Trigonal Pt2ZrSSe5 from first principles

This crystal was built from Hf2ZrSSe5 (P3m1; itself made from HfSe2 by substitution) by replacing Hf by Pt.

We optimised the atoms and lattice with plane-wave PBE+D3(BJ) in our DFT code, keeping the symmetry.

Computing times, on virtual CPUs of a shared Intel Xeon (Granite Rapids) server
Method | k-points | One run
PBE+D3(BJ) (our DFT code) | 10×10×2 | 83 s on 1 CPU
r2SCAN (VASP) | 10×10×2 | not given
One run is the wall time to compute the 9-atom cell from scratch, at fixed geometry with those k-points, plus any analysis of its bands, orbitals and charges, which differs between methods.

The density of states is a broadened average over interpolated bands, and can be 20% or more from the value at the Fermi level itself. The formation energy's elemental references include the S8 molecule.

Property | PBE+D3(BJ)
Formation energy (eV/atom) | −0.750
Volume per atom (Å³) | 21.17
Density of states at E_F (states/eV per atom) | 0.15

It has no band gap in PBE+D3(BJ), and the states at the Fermi level are mainly Zr d and Se p.

The crystal is trigonal (P3m1). Its primitive cell in POSCAR format:
Pt2ZrSSe5
1.0
-1.8628 3.2265 0
3.7256 0 0
0 0 -15.8538
S Se Zr Pt
1 5 1 2
Direct
0.3333 0.6667 0.0946
0.3333 0.6667 0.7366
0.6667 0.3333 0.9026
0.3333 0.6667 0.4265
0.6667 0.3333 0.5724
0.6667 0.3333 0.2624
0 0 0.0059
0 0 0.6539
0 0 0.3451